Crystal record: Mg7ZnSe6Te2 (Amm2)

Mg7ZnSe6Te2 was derived from Cd7HgSe6Te2 (Amm2; itself made from Cd4Se3Te by substitution) by replacing Cd by Mg, then replacing Hg by Zn.

The geometry is from PBEsol (our DFT code, 420 eV cutoff) under symmetry constraints. Single-point runs followed with the hybrid PBE0@PBE (GPAW) and PBE+D3(BJ)+U (VASP; U = 7.5 eV on Zn d). Values from the machine-learned potential PET-OMat-S follow a separate relaxation.

Computing times, on virtual CPUs of a shared Intel Xeon (Granite Rapids) server
Method | k-points | One run
PBEsol (our DFT code) | 6×3×3 | 3.7 min on 2 CPUs
PBE+D3(BJ)+U (VASP) | 6×3×3 | not given
PBE0@PBE (GPAW) | 3×2×2 | not given
PET-OMat-S | n/a | under 1 s on 1 CPU
One run is the wall time to compute the 16-atom cell from scratch, at fixed geometry with those k-points, plus any analysis of its bands, orbitals and charges, which differs between methods.

Spin-orbit coupling is left out of the properties listed below, though the crystal holds Te.

Orthorhombic, Amm2 (No. 38), with a = 4.253 Å, b = 17.129 Å, c = 11.967 Å
Se 4e (1/2, 0.3835, 0.3673), 2a (0, 0, 0.6360), 4e (1/2, 0.1197, 0.3781), 2a (0, 0, 0.1255)
Mg 4d (0, 0.3852, 0.4894), 4d (0, 0.3834, 0.0002), 4e (1/2, 0.2492, 0.2664), 2b (1/2, 0, 0.2467)
Te 4d (0, 0.2469, 0.1217)
Zn 2b (1/2, 0, 0.7457)

Zn has 4 Se at 2.47 to 2.50 Å.

At 0 K, PET-OMat-S finds no imaginary vibration in a supercell of 64 atoms.

Property | Method and value
Band gap (eV) | PBEsol gives 1.64, PBE0@PBE gives 3.27, PBE+D3(BJ)+U gives 1.79
Formation energy (eV/atom) | PBEsol gives −1.029, PET-OMat-S gives −1.073
Volume per atom (Å³) | PBEsol gives 27.25, PET-OMat-S gives 28.23
Bulk modulus (GPa) | PET-OMat-S gives 42
Harmonic-mean electron mass (m_e) | PBEsol gives 0.175, PBE+D3(BJ)+U gives 0.186

In PBEsol the gap is nearly direct; the valence edge is mainly Te p; the conduction edge is mainly Mg s and Se s.